Relaxed structures from a DFT study of interstitial Zn in Al2O3 (R-3c)

They can include metastable forms and reference structures, such as a clean host or a free molecule. Learned potentials proposed many of the starting structures, and made any amorphous part.

A periodic cell (Al32O48Zn, charge +2), relaxed in r2SCAN:
81
Lattice="-4.7595 -8.2436 0 -9.5189 0 0 -4.7595 -2.7479 -8.6638" pbc="T T T"
Al -14.286 -8.242 -8.434
Al -11.892 -4.096 -8.435
Al -7.157 -4.096 -8.433
Al -9.523 -8.224 -8.259
O -13.521 -6.739 -7.654
O -13.365 -9.593 -7.57
O -15.922 -8.337 -7.564
O -10.992 -5.467 -7.565
O -6.238 -5.506 -7.65
O -13.572 -4.186 -7.65
O -8.788 -4.217 -7.569
O -11.181 -2.622 -7.57
O -6.421 -2.629 -7.564
O -8.59 -9.601 -7.533
O -11.182 -8.349 -7.534
O -8.799 -6.728 -7.531
Al -11.893 -6.854 -6.744
Al -7.148 -6.862 -6.741
Al -9.525 -2.731 -6.748
Al -4.77 -2.719 -6.743
Al -14.28 -5.478 -6.59
Al -16.666 -9.611 -6.243
Al -11.915 -9.594 -6.245
Al -9.516 -5.475 -6.245
O -15.152 -6.861 -5.462
O -12.653 -5.542 -5.462
O -5.528 -4.036 -5.459
O -15.029 -9.737 -5.409
O -10.257 -9.722 -5.401
O -12.642 -8.089 -5.391
O -7.867 -8.113 -5.4
O -10.455 -6.846 -5.4
O -7.847 -5.597 -5.388
O -10.227 -3.996 -5.408
O -12.846 -2.751 -5.39
O -8.081 -2.706 -5.409
Al -14.289 -8.303 -4.586
Al -9.527 -8.227 -4.566
Al -11.84 -4.071 -4.583
Al -7.21 -4.062 -4.584
Zn -4.768 -5.483 -4.325
Al -11.842 -6.893 -4.065
Al -7.216 -6.889 -4.064
Al -9.526 -2.731 -4.084
Al -4.762 -2.657 -4.068
O -6.204 -8.206 -3.26
O -11.203 -5.36 -3.259
O -6.408 -2.869 -3.26
O -10.97 -8.251 -3.242
O -8.825 -6.963 -3.24
O -13.522 -6.922 -3.189
O -6.396 -5.419 -3.187
O -8.596 -4.111 -3.25
O -3.896 -4.098 -3.189
O -11.185 -2.845 -3.249
O -8.796 -1.236 -3.249
O -4.023 -1.222 -3.242
Al -9.535 -5.484 -2.405
Al -7.136 -1.364 -2.407
Al -2.386 -1.347 -2.407
Al -4.766 -5.48 -2.063
Al -14.279 -8.235 -1.907
Al -9.526 -8.227 -1.902
Al -11.901 -4.095 -1.907
Al -7.156 -4.105 -1.906
O -12.627 -8.327 -1.086
O -7.869 -8.335 -1.08
O -10.262 -6.741 -1.08
O -8.061 -5.49 -1.086
O -10.249 -4.229 -1.118
O -7.867 -2.609 -1.117
O -3.129 -2.62 -1.085
O -10.461 -1.355 -1.118
O -5.686 -1.364 -1.079
O -5.479 -6.771 -1
O -12.811 -5.449 -0.999
O -5.527 -4.217 -1
Al -9.526 -2.731 -0.395
Al -11.893 -6.861 -0.216
Al -7.159 -6.86 -0.216
Al -4.765 -2.716 -0.213

A periodic cell (Al32O48Zn), relaxed in r2SCAN:
81
Lattice="-4.7595 -8.2436 0 -9.5189 0 0 -4.7595 -2.7479 -8.6638" pbc="T T T"
Al -9.539 -8.261 -8.437
Al -11.911 -4.117 -8.44
Al -7.132 -4.128 -8.431
Al -14.277 -8.242 -8.31
O -13.353 -9.617 -7.572
O -8.606 -9.625 -7.582
O -15.932 -8.367 -7.56
O -11.178 -8.356 -7.59
O -13.557 -6.752 -7.558
O -8.787 -6.761 -7.632
O -10.994 -5.518 -7.633
O -6.219 -5.497 -7.582
O -13.552 -4.233 -7.586
O -8.813 -4.231 -7.638
O -11.179 -2.645 -7.572
O -6.403 -2.639 -7.592
Al -4.757 -2.751 -6.752
Al -9.51 -2.749 -6.751
Al -11.906 -6.87 -6.735
Al -7.143 -6.876 -6.744
Al -9.545 -5.509 -6.495
Al -16.657 -9.63 -6.256
Al -11.877 -9.605 -6.275
Al -14.282 -5.488 -6.261
O -7.856 -8.129 -5.451
O -10.416 -6.883 -5.466
O -7.855 -5.543 -5.504
O -10.275 -4.029 -5.476
O -8.054 -2.719 -5.48
O -15 -9.723 -5.417
O -10.229 -9.727 -5.44
O -12.622 -8.125 -5.423
O -15.207 -6.863 -5.414
O -12.628 -5.614 -5.434
O -5.47 -4.001 -5.437
O -12.808 -2.758 -5.425
Al -9.479 -8.29 -4.553
Al -14.268 -8.225 -4.576
Al -7.071 -4.002 -4.563
Al -11.941 -4.141 -4.54
Zn -9.317 -5.362 -4.161
Al -11.947 -6.893 -4.066
Al -7.079 -6.932 -4.05
Al -4.724 -2.751 -4.116
Al -9.505 -2.629 -4.077
O -6.173 -8.303 -3.258
O -10.956 -8.236 -3.262
O -13.609 -6.976 -3.263
O -6.443 -5.374 -3.269
O -11.152 -2.889 -3.26
O -6.288 -2.792 -3.255
O -8.756 -1.175 -3.265
O -8.593 -7.33 -3.188
O -3.903 -4.1 -3.246
O -8.375 -3.691 -3.245
O -4.004 -1.375 -3.243
O -11.514 -5.432 -3.132
Al -4.784 -5.49 -2.423
Al -7.123 -1.383 -2.431
Al -2.37 -1.396 -2.418
Al -9.671 -5.573 -2.116
Al -9.482 -8.312 -1.93
Al -14.277 -8.244 -1.931
Al -11.966 -4.135 -1.915
Al -7.17 -4.107 -1.934
O -12.632 -8.348 -1.086
O -5.52 -6.769 -1.097
O -5.522 -4.251 -1.1
O -3.107 -2.651 -1.09
O -7.863 -2.618 -1.053
O -10.43 -1.395 -1.097
O -5.69 -1.375 -1.092
O -7.852 -8.4 -1.044
O -10.26 -6.844 -1.008
O -12.873 -5.504 -1.037
O -8.095 -5.482 -1.038
O -10.311 -4.25 -1.014
Al -4.773 -2.761 -0.348
Al -11.932 -6.882 -0.221
Al -7.154 -6.883 -0.249
Al -9.52 -2.747 -0.24

A periodic cell (Al32O48Zn, charge -4), relaxed in r2SCAN:
81
Lattice="-4.7595 -8.2436 0 -9.5189 0 0 -4.7595 -2.7479 -8.6638" pbc="T T T"
Al -14.289 -8.268 -8.388
Al -11.89 -4.132 -8.374
Al -9.473 -8.288 -8.326
Al -6.989 -4.008 -8.112
O -11.395 -10.505 -7.976
O -6.195 -5.713 -7.703
O -15.953 -8.398 -7.617
O -11.122 -8.234 -7.602
O -13.469 -6.799 -7.588
O -8.77 -6.753 -7.591
O -10.933 -5.479 -7.574
O -13.527 -4.264 -7.595
O -11.159 -2.654 -7.571
O -8.564 -9.652 -7.513
O -8.775 -4.203 -7.548
O -13.538 -9.542 -7.433
Al -11.821 -6.885 -6.733
Al -7.142 -6.939 -6.731
Al -9.558 -2.714 -6.685
Al -11.893 -9.607 -6.462
O -6.381 -3.753 -6.439
Al -16.66 -9.609 -6.254
Al -14.179 -5.737 -6.302
Al -9.548 -5.508 -6.28
Al -4.701 -3.036 -6.345
O -15.19 -7.179 -5.579
O -7.872 -8.158 -5.452
O -12.401 -5.696 -5.453
O -7.95 -5.683 -5.475
O -10.276 -9.649 -5.429
O -12.584 -8.161 -5.399
O -10.37 -6.905 -5.423
O -10.236 -4.039 -5.382
O -12.634 -2.736 -5.427
O -8.193 -2.61 -5.357
O -15.071 -9.769 -5.327
Al -7.288 -4.071 -4.926
Al -14.25 -8.312 -4.572
Al -9.433 -8.205 -4.597
Zn -5.258 -4.649 -4.538
Al -11.945 -4.135 -4.545
Al -11.849 -6.884 -4.114
Al -6.96 -6.64 -4.036
Al -9.549 -2.743 -4.048
Al -5.034 -2.547 -3.927
O -8.79 -6.925 -3.295
O -11.128 -5.394 -3.25
O -4.036 -1.217 -3.259
O -10.971 -8.215 -3.21
O -6.171 -8.242 -3.232
O -13.477 -7.013 -3.231
O -8.586 -4.107 -3.243
O -11.153 -2.841 -3.18
O -8.797 -1.264 -3.181
O -3.731 -4.174 -3.104
O -6.436 -2.648 -2.907
O -6.565 -5.806 -2.479
Al -9.512 -5.471 -2.395
Al -4.693 -5.542 -2.282
Al -7.181 -1.252 -2.286
Al -2.395 -1.346 -2.339
Al -7.115 -4.073 -1.962
Al -14.262 -8.27 -1.911
Al -9.537 -8.194 -1.946
Al -11.878 -4.094 -1.873
O -7.897 -8.266 -1.27
O -10.28 -6.755 -1.088
O -10.242 -4.222 -1.103
O -3.114 -2.595 -1.094
O -12.616 -8.349 -1.044
O -5.2 -6.814 -0.979
O -12.745 -5.48 -1.018
O -8.198 -5.418 -0.983
O -5.439 -4.205 -1.036
O -7.891 -2.627 -1.006
O -10.442 -1.35 -1.023
O -5.645 -1.288 -0.984
Al -7.017 -6.766 -0.732
Al -11.903 -6.881 -0.185
Al -9.531 -2.758 -0.227
Al -4.704 -2.711 -0.237

A periodic cell (Al32O48Zn, charge -3, atomic moments summing to 0.7 μB), relaxed in r2SCAN:
81
Lattice="-4.7595 -8.2436 0 -9.5189 0 0 -4.7595 -2.7479 -8.6638" pbc="T T T"
Al -14.3 -8.25 -8.388
Al -11.89 -4.129 -8.408
Al -9.477 -8.265 -8.324
Al -7.014 -4.071 -8.144
O -11.214 -10.584 -7.786
O -6.214 -5.771 -7.796
O -15.948 -8.412 -7.583
O -11.166 -8.248 -7.617
O -8.784 -6.757 -7.58
O -13.509 -6.749 -7.592
O -10.95 -5.474 -7.582
O -13.553 -4.236 -7.611
O -8.782 -4.204 -7.551
O -11.178 -2.66 -7.555
O -13.457 -9.572 -7.513
O -8.58 -9.646 -7.491
Al -11.876 -6.851 -6.741
Al -7.158 -6.93 -6.717
Al -9.546 -2.712 -6.717
Al -4.853 -2.825 -6.628
Al -11.928 -9.559 -6.387
Al -14.289 -5.545 -6.423
O -6.289 -4.032 -6.408
Al -9.567 -5.502 -6.269
Al -16.67 -9.611 -6.22
O -15.203 -7.032 -5.559
O -7.985 -5.692 -5.454
O -12.442 -5.645 -5.456
O -15.038 -9.733 -5.369
O -10.286 -9.685 -5.423
O -12.621 -8.124 -5.412
O -7.873 -8.148 -5.409
O -10.405 -6.904 -5.428
O -10.24 -4.003 -5.394
O -12.745 -2.69 -5.356
O -8.142 -2.632 -5.409
Al -7.278 -4.099 -4.883
Al -14.278 -8.248 -4.577
Al -9.47 -8.207 -4.567
Al -11.931 -4.112 -4.56
Zn -5.262 -4.793 -4.424
Al -11.856 -6.865 -4.112
Al -9.535 -2.721 -4.067
Al -7.039 -6.675 -3.962
Al -4.8 -2.632 -4.015
O -8.809 -6.935 -3.255
O -11.151 -5.377 -3.257
O -8.569 -4.109 -3.275
O -10.958 -8.221 -3.233
O -6.164 -8.245 -3.236
O -13.472 -7.014 -3.213
O -11.146 -2.823 -3.201
O -8.77 -1.261 -3.213
O -4.013 -1.202 -3.229
O -3.75 -4.09 -3.091
O -6.363 -2.722 -3.045
O -6.592 -5.871 -2.388
Al -9.519 -5.464 -2.392
Al -7.122 -1.315 -2.349
Al -2.37 -1.332 -2.329
Al -4.717 -5.574 -2.236
Al -7.1 -4.11 -1.966
Al -14.228 -8.274 -1.911
Al -9.505 -8.199 -1.916
Al -11.885 -4.08 -1.877
O -12.581 -8.368 -1.06
O -7.857 -8.273 -1.149
O -10.278 -6.762 -1.076
O -10.248 -4.233 -1.144
O -7.863 -2.629 -1.056
O -3.101 -2.578 -1.072
O -12.748 -5.477 -1.016
O -8.213 -5.391 -0.963
O -5.436 -4.216 -1.031
O -10.419 -1.353 -1.047
O -5.639 -1.317 -1.018
O -5.194 -6.843 -0.922
Al -7.025 -6.747 -0.559
Al -9.522 -2.782 -0.308
Al -11.894 -6.886 -0.191
Al -4.707 -2.717 -0.235

A periodic cell (Al32O48Zn, charge -1, atomic moments summing to 0.7 μB), relaxed in r2SCAN:
81
Lattice="-4.7595 -8.2436 0 -9.5189 0 0 -4.7595 -2.7479 -8.6638" pbc="T T T"
Al -11.87 -4.107 -8.463
Al -14.325 -8.226 -8.353
Al -7.141 -4.06 -8.44
Al -9.485 -8.23 -8.298
O -13.526 -4.18 -7.664
O -13.383 -9.591 -7.567
O -15.945 -8.318 -7.557
O -11.18 -8.326 -7.614
O -13.53 -6.693 -7.629
O -8.785 -6.731 -7.584
O -10.989 -5.477 -7.593
O -6.216 -5.46 -7.625
O -8.816 -4.186 -7.635
O -11.163 -2.621 -7.594
O -6.422 -2.614 -7.579
O -8.534 -9.56 -7.504
Al -9.526 -2.717 -6.764
Al -4.74 -2.694 -6.794
Al -11.91 -6.861 -6.748
Al -7.14 -6.806 -6.678
Al -14.224 -5.445 -6.481
Al -11.906 -9.608 -6.34
Al -9.577 -5.46 -6.308
Al -16.643 -9.548 -6.225
O -15.063 -6.883 -5.577
O -7.971 -5.547 -5.558
O -5.45 -3.92 -5.576
O -14.999 -9.713 -5.425
O -10.244 -9.67 -5.439
O -12.616 -8.117 -5.442
O -7.839 -8.053 -5.364
O -10.466 -6.841 -5.438
O -12.647 -5.556 -5.436
O -10.259 -3.982 -5.435
O -12.799 -2.687 -5.447
O -8.077 -2.721 -5.442
Al -7.243 -4.132 -4.676
Al -14.264 -8.248 -4.586
Al -9.511 -8.184 -4.583
Al -11.895 -4.052 -4.577
Zn -5.327 -5.333 -4.158
Al -11.887 -6.869 -4.088
Al -9.504 -2.742 -4.109
Al -4.741 -2.643 -4.119
Al -7.188 -6.761 -3.813
O -10.971 -8.26 -3.27
O -6.17 -8.261 -3.277
O -11.205 -5.359 -3.266
O -8.598 -4.145 -3.255
O -3.712 -3.87 -3.278
O -6.387 -2.893 -3.28
O -11.101 -2.805 -3.262
O -8.754 -1.312 -3.257
O -4.013 -1.18 -3.27
O -13.451 -7.132 -3.181
O -8.899 -6.927 -3.236
Al -7.103 -1.412 -2.438
Al -2.366 -1.355 -2.434
Al -9.594 -5.446 -2.349
O -6.698 -6.004 -2.221
Al -4.792 -5.695 -2.089
Al -11.949 -4.07 -1.956
Al -14.202 -8.329 -1.914
Al -9.538 -8.215 -1.931
Al -7.151 -4.198 -1.904
O -12.56 -8.389 -1.083
O -7.859 -8.307 -1.12
O -10.299 -6.757 -1.078
O -12.791 -5.464 -1.052
O -10.347 -4.187 -1.102
O -7.851 -2.645 -1.124
O -3.109 -2.579 -1.095
O -10.439 -1.375 -1.109
O -5.656 -1.389 -1.115
O -5.474 -4.243 -1.019
O -8.295 -5.349 -0.928
O -5.224 -6.951 -0.808
Al -7.102 -6.741 -0.479
Al -9.523 -2.756 -0.342
Al -4.734 -2.738 -0.259
Al -11.901 -6.869 -0.22

A periodic cell (Al32O48Zn, charge +1, atomic moments summing to 0.8 μB), relaxed in r2SCAN:
81
Lattice="-4.7595 -8.2436 0 -9.5189 0 0 -4.7595 -2.7479 -8.6638" pbc="T T T"
Al -9.523 -8.258 -8.439
Al -11.907 -4.114 -8.439
Al -7.125 -4.121 -8.439
Al -14.278 -8.244 -8.271
O -13.343 -9.618 -7.554
O -8.599 -9.62 -7.583
O -15.934 -8.367 -7.553
O -11.16 -8.351 -7.573
O -8.77 -6.757 -7.642
O -13.555 -6.748 -7.554
O -10.985 -5.517 -7.641
O -6.226 -5.493 -7.574
O -13.549 -4.232 -7.584
O -8.801 -4.218 -7.641
O -11.171 -2.648 -7.573
O -6.408 -2.638 -7.585
Al -4.759 -2.749 -6.752
Al -11.903 -6.868 -6.744
Al -7.139 -6.878 -6.745
Al -9.513 -2.745 -6.746
Al -9.519 -5.498 -6.536
Al -16.663 -9.63 -6.259
Al -11.886 -9.617 -6.259
Al -14.285 -5.487 -6.259
O -10.392 -6.866 -5.451
O -7.894 -5.568 -5.452
O -10.271 -4.056 -5.457
O -15.004 -9.738 -5.416
O -10.246 -9.737 -5.426
O -12.622 -8.127 -5.416
O -7.86 -8.131 -5.435
O -15.209 -6.869 -5.416
O -12.63 -5.619 -5.435
O -5.483 -4.008 -5.426
O -12.827 -2.747 -5.426
O -8.068 -2.741 -5.438
Al -9.488 -8.31 -4.568
Al -14.279 -8.243 -4.575
Al -11.973 -4.117 -4.569
Al -7.097 -4.061 -4.569
Zn -9.52 -5.484 -4.213
Al -11.982 -6.906 -4.073
Al -7.071 -6.924 -4.073
Al -9.504 -2.657 -4.073
Al -4.758 -2.749 -4.103
O -6.189 -8.292 -3.256
O -10.959 -8.225 -3.266
O -13.605 -6.982 -3.256
O -6.437 -5.38 -3.266
O -3.889 -4.103 -3.251
O -11.157 -2.887 -3.267
O -4.02 -1.319 -3.251
O -8.763 -1.212 -3.256
O -8.653 -7.176 -3.213
O -11.409 -5.411 -3.217
O -8.491 -3.898 -3.223
O -6.362 -2.822 -3.25
Al -4.779 -5.495 -2.418
Al -7.127 -1.36 -2.417
Al -2.37 -1.395 -2.418
Al -9.519 -5.51 -2.061
Al -9.491 -8.275 -1.927
Al -14.278 -8.245 -1.921
Al -11.933 -4.136 -1.928
Al -7.13 -4.086 -1.929
O -7.852 -8.373 -1.068
O -12.621 -8.345 -1.09
O -5.503 -6.762 -1.09
O -12.839 -5.505 -1.069
O -5.495 -4.245 -1.108
O -7.865 -2.62 -1.07
O -3.098 -2.642 -1.109
O -10.432 -1.388 -1.091
O -5.684 -1.367 -1.107
O -10.23 -6.801 -1.014
O -8.039 -5.464 -1.016
O -10.285 -4.238 -1.016
Al -4.759 -2.752 -0.373
Al -11.914 -6.875 -0.229
Al -7.13 -6.883 -0.23
Al -9.514 -2.737 -0.231

A periodic cell (Al32O48Zn), relaxed in r2SCAN:
81
Lattice="-4.7595 -8.2436 0 -9.5189 0 0 -4.7595 -2.7479 -8.6638" pbc="T T T"
Al -14.288 -8.241 -8.433
Al -11.883 -4.123 -8.42
Al -9.534 -8.236 -8.284
Al -7.042 -4.095 -8.214
O -6.238 -5.758 -7.819
O -11.188 -10.652 -7.709
O -13.391 -9.575 -7.571
O -13.517 -6.753 -7.622
O -13.55 -4.231 -7.646
O -11.182 -2.65 -7.551
O -8.599 -9.623 -7.517
O -15.922 -8.393 -7.548
O -11.189 -8.269 -7.538
O -8.804 -6.745 -7.525
O -10.962 -5.459 -7.549
O -8.76 -4.213 -7.527
Al -4.839 -2.751 -6.768
Al -7.165 -6.927 -6.73
Al -11.902 -6.817 -6.714
Al -9.525 -2.714 -6.726
Al -14.393 -5.508 -6.581
Al -11.915 -9.548 -6.291
O -6.087 -4.071 -6.307
Al -16.683 -9.646 -6.217
Al -9.514 -5.486 -6.217
O -10.27 -9.761 -5.393
O -15.038 -9.724 -5.387
O -12.646 -8.096 -5.388
O -7.877 -8.15 -5.384
O -15.193 -6.88 -5.438
O -10.436 -6.869 -5.388
O -12.589 -5.584 -5.404
O -7.874 -5.646 -5.365
O -10.225 -3.991 -5.388
O -12.854 -2.778 -5.374
O -8.1 -2.646 -5.417
Al -7.116 -4.025 -4.77
Al -14.29 -8.255 -4.561
Al -9.534 -8.252 -4.551
Al -11.843 -4.09 -4.529
Zn -4.939 -5.054 -4.403
Al -11.876 -6.861 -4.074
Al -9.501 -2.723 -4.072
Al -7.18 -6.881 -4.039
Al -4.751 -2.703 -3.988
O -8.551 -4.115 -3.289
O -10.981 -8.238 -3.234
O -6.206 -8.233 -3.226
O -8.814 -6.979 -3.234
O -13.546 -6.902 -3.22
O -11.155 -5.375 -3.245
O -11.14 -2.828 -3.214
O -6.426 -2.819 -3.209
O -8.791 -1.221 -3.227
O -4.026 -1.235 -3.219
O -6.401 -5.524 -3.033
O -3.755 -4.087 -3.035
Al -9.498 -5.48 -2.429
Al -7.141 -1.345 -2.384
Al -2.386 -1.353 -2.322
Al -4.707 -5.505 -2.113
Al -7.117 -4.113 -1.958
Al -14.282 -8.227 -1.9
Al -9.517 -8.224 -1.895
Al -11.864 -4.092 -1.843
O -12.622 -8.333 -1.072
O -7.875 -8.317 -1.091
O -10.257 -6.753 -1.067
O -8.067 -5.469 -1.084
O -10.195 -4.258 -1.149
O -7.85 -2.625 -1.105
O -5.672 -1.354 -1.053
O -10.431 -1.346 -1.057
O -5.432 -6.752 -0.998
O -12.777 -5.475 -0.966
O -5.485 -4.211 -1.009
O -3.102 -2.599 -1.048
Al -9.504 -2.765 -0.382
Al -7.163 -6.828 -0.286
Al -11.882 -6.88 -0.188
Al -4.724 -2.712 -0.205

A periodic cell (Al32O48Zn, charge -4), relaxed in r2SCAN:
81
Lattice="-4.7595 -8.2436 0 -9.5189 0 0 -4.7595 -2.7479 -8.6638" pbc="T T T"
Al -14.368 -8.165 -8.57
Al -7.121 -4.191 -8.556
Al -9.544 -8.242 -8.474
Al -11.928 -4.107 -8.536
O -5.937 -2.707 -8.407
O -13.533 -9.497 -7.933
O -8.833 -4.337 -7.755
O -13.554 -6.759 -7.675
O -11.009 -5.511 -7.684
O -8.635 -9.591 -7.586
O -15.965 -8.352 -7.649
O -11.192 -8.37 -7.61
O -8.807 -6.797 -7.618
O -6.227 -5.588 -7.632
O -13.576 -4.28 -7.634
O -11.211 -2.62 -7.622
Al -9.554 -2.483 -6.949
Al -11.898 -6.845 -6.812
Al -5.021 -2.787 -6.841
Al -7.163 -6.927 -6.748
Al -16.721 -9.675 -6.28
Al -14.247 -5.555 -6.287
Al -9.495 -5.471 -6.314
Zn -7.601 -3.286 -6.314
Al -11.878 -9.457 -5.961
O -12.694 -7.955 -5.5
O -15.208 -6.923 -5.454
O -10.434 -6.9 -5.483
O -12.569 -5.584 -5.527
O -10.357 -4.147 -5.464
O -15.052 -9.674 -5.44
O -10.141 -9.704 -5.403
O -7.873 -8.229 -5.441
O -7.924 -5.87 -5.408
O -12.803 -2.766 -5.436
O -5.226 -4.183 -5.274
Al -9.499 -8.236 -4.595
Al -11.902 -4.119 -4.621
Al -6.988 -4.334 -4.543
Al -9.301 -2.902 -4.492
Al -14.296 -8.247 -4.413
O -7.791 -1.861 -4.438
Al -11.91 -6.825 -4.175
Al -7.173 -6.951 -4.13
Al -4.705 -2.789 -4.14
O -13.522 -6.817 -3.41
O -11.154 -2.906 -3.358
O -11.01 -8.243 -3.318
O -8.828 -7.022 -3.284
O -6.419 -5.48 -3.274
O -11.153 -5.407 -3.3
O -8.582 -4.16 -3.274
O -3.781 -4.132 -3.253
O -4.046 -1.289 -3.275
O -6.349 -8.224 -3.243
O -6.23 -3.003 -3.153
O -9.027 -0.943 -2.921
Al -7.305 -1.453 -2.757
Al -9.514 -5.516 -2.486
Al -4.731 -5.506 -2.477
Al -2.372 -1.449 -2.526
Al -9.582 -8.28 -1.968
Al -11.89 -4.132 -2.017
Al -7.127 -4.126 -1.966
Al -14.445 -8.303 -1.504
O -10.343 -6.758 -1.213
O -5.494 -6.595 -1.226
O -8.063 -5.482 -1.19
O -10.263 -4.258 -1.155
O -3.163 -2.701 -1.175
O -7.9 -2.639 -1.174
O -10.547 -1.663 -1.215
O -7.925 -8.392 -1.149
O -12.807 -5.475 -1.119
O -5.502 -4.237 -1.092
O -5.725 -1.361 -1.12
O -12.698 -8.3 -0.965
Al -11.94 -6.843 -0.263
Al -9.514 -2.791 -0.286
Al -4.796 -2.756 -0.325
Al -7.195 -6.879 -0.236

A periodic cell (Al76O114Zn, charge +2), relaxed in r2SCAN:
191
Lattice="7.1392 9.6176 4.3319 11.8987 -1.3739 -4.3319 -4.7595 10.9915 -4.3319" pbc="T T T"
O 7.872 8.136 -7.581
O 5.495 9.735 -7.586
O 8.082 11.005 -7.591
Al 7.137 9.612 -6.735
Al 9.52 13.74 -6.401
Al 7.144 6.874 -6.256
Al 4.757 10.986 -6.254
Al 9.517 10.961 -6.232
O 8.798 4.231 -5.409
O 6.224 5.496 -5.415
O 10.967 5.512 -5.421
O 4.042 6.766 -5.417
O 8.788 6.758 -5.414
O 1.652 8.361 -5.409
O 6.411 8.356 -5.414
O 11.168 8.36 -5.418
O 3.837 9.62 -5.415
O 8.594 9.61 -5.416
O 1.65 10.885 -5.414
O 6.415 10.882 -5.423
O 11.169 10.888 -5.413
O 4.035 12.478 -5.414
O 6.225 13.736 -5.413
O 8.803 12.448 -5.344
O 10.996 13.765 -5.343
O 8.759 15.005 -5.343
Al 7.144 4.118 -4.577
Al 11.827 4.16 -4.586
Al 0.002 8.25 -4.577
Al 9.519 8.239 -4.57
Al 4.763 8.25 -4.575
Al 2.4 12.354 -4.574
Al 7.121 12.353 -4.551
Al 11.92 12.355 -4.551
Al 9.518 16.51 -4.551
Al 11.83 1.33 -4.078
Al 4.779 5.509 -4.112
Al 9.5 5.507 -4.089
Al -2.379 9.596 -4.089
Al 2.381 9.623 -4.093
Al 7.137 9.611 -4.088
Al 11.898 9.612 -4.087
Al 4.755 13.743 -4.086
Al 11.905 17.863 -4.086
Al 9.52 13.74 -3.927
O 5.674 4.126 -3.25
O 10.448 4.115 -3.252
O 3.097 5.414 -3.32
O 12.629 5.361 -3.259
O 0.731 6.973 -3.25
O 12.823 8.236 -3.254
O 10.248 9.5 -3.254
O -1.648 11.112 -3.252
O 3.102 13.63 -3.254
O 5.484 15.229 -3.254
O 12.827 16.49 -3.254
O 8.06 -0.002 -3.249
O 10.229 1.261 -3.242
O 12.643 2.808 -3.197
O 7.863 2.859 -3.245
O 7.864 5.384 -3.249
O 5.485 6.98 -3.24
O 10.25 6.976 -3.249
O -1.454 8.241 -3.249
O 8.063 8.242 -3.248
O 3.306 8.252 -3.248
O 0.732 9.502 -3.246
O 5.489 9.506 -3.249
O 3.111 11.103 -3.249
O 7.858 11.096 -3.246
O 12.632 11.098 -3.248
O 0.933 12.349 -3.242
O 5.675 12.365 -3.248
O 10.451 12.353 -3.219
O 7.854 13.626 -3.219
O 12.64 13.622 -3.246
O -1.613 13.667 -3.197
O 10.254 15.239 -3.219
O 15.009 15.227 -3.248
O 8.061 16.5 -3.246
O 10.251 17.756 -3.248
Al 4.786 2.731 -2.432
Al 9.508 2.746 -2.397
Al -2.385 6.87 -2.41
Al 2.383 6.901 -2.432
Al 7.143 6.875 -2.41
Al 11.895 6.874 -2.403
Al 0.008 10.983 -2.397
Al 4.756 10.987 -2.407
Al 9.512 10.968 -2.411
Al 14.284 10.99 -2.407
Al 2.386 15.114 -2.403
Al 7.123 15.131 -2.411
Al 11.923 15.119 -2.411
Al 9.518 19.241 -2.407
Al 2.381 4.123 -2.263
Al 4.764 -0.005 -1.928
Al 7.151 4.124 -1.934
Al 11.874 4.139 -1.9
Al 4.762 8.25 -1.928
Al 9.521 8.238 -1.925
Al 14.276 8.249 -1.922
Al -0.007 8.253 -1.935
Al 11.916 12.348 -1.92
Al 2.386 12.365 -1.922
Al 7.116 12.36 -1.92
Al 16.652 12.364 -1.928
Al 0.028 16.5 -1.9
Al 4.754 16.489 -1.924
Al 9.527 16.511 -1.92
O 4.03 1.509 -1.073
O 1.511 2.734 -1.136
O 6.211 2.754 -1.08
O -0.707 4 -1.073
O 8.795 4.011 -1.086
O 4.016 4.062 -1.135
O 1.615 5.569 -1.134
O 6.43 5.608 -1.089
O 11.165 5.614 -1.084
O 15.923 5.602 -1.081
O 3.818 6.857 -1.073
O 8.598 6.871 -1.082
O 13.356 6.865 -1.091
O 1.649 8.123 -1.08
O 6.405 8.127 -1.077
O 11.171 8.131 -1.083
O 15.928 8.128 -1.082
O 4.027 9.726 -1.082
O 8.787 9.723 -1.083
O 13.552 9.729 -1.083
O 1.456 10.995 -1.082
O 6.212 10.989 -1.077
O 10.978 10.979 -1.086
O 15.741 10.99 -1.082
O 8.784 12.24 -1.112
O 4.03 12.252 -1.083
O 13.555 12.25 -1.077
O 1.648 13.854 -1.091
O 6.399 13.857 -1.086
O 11.186 13.853 -1.113
O 3.837 15.114 -1.082
O 8.588 15.125 -1.112
O 1.66 16.377 -1.083
O 6.407 16.382 -1.083
O 4.032 17.971 -1.082
O 6.216 19.243 -1.077
Al 9.52 13.739 -0.405
Al 2.384 1.293 -0.254
Al 4.828 5.54 -0.253
Al 9.515 5.499 -0.238
Al 2.38 9.64 -0.242
Al 7.134 9.615 -0.245
Al 11.903 9.611 -0.244
Al 16.639 9.606 -0.243
Al 4.753 13.739 -0.243
Al 2.385 17.863 -0.238
Zn 2.38 4.12 0
Al 7.159 6.881 0.243
Al 11.895 6.875 0.244
Al 4.755 10.99 0.239
Al 9.521 10.969 0.22
Al 14.282 10.988 0.239
Al 2.387 15.114 0.244
Al 7.119 15.124 0.22
Al 4.832 2.711 0.254
Al 2.377 6.95 0.254
O 10.28 12.474 1.011
O 8.043 13.714 1.012
O 5.468 4.244 1.073
O 3.251 5.508 1.134
O 8.056 5.497 1.083
O 5.48 6.756 1.08
O 10.246 6.758 1.084
O 3.118 8.372 1.09
O 7.87 8.359 1.083
O 12.628 8.356 1.083
O 5.684 9.622 1.087
O 10.442 9.622 1.092
O 3.108 10.882 1.083
O 7.875 10.885 1.082
O 12.633 10.873 1.084
O 5.481 12.476 1.084
O 3.303 13.739 1.084
O 5.492 14.999 1.092
Al 9.522 8.238 1.922
Al 4.764 8.254 1.935
Al 7.113 12.352 1.9
Al 7.135 9.606 2.398
O 6.215 8.239 3.246
O 8.782 9.489 3.243
O 6.42 11.106 3.252
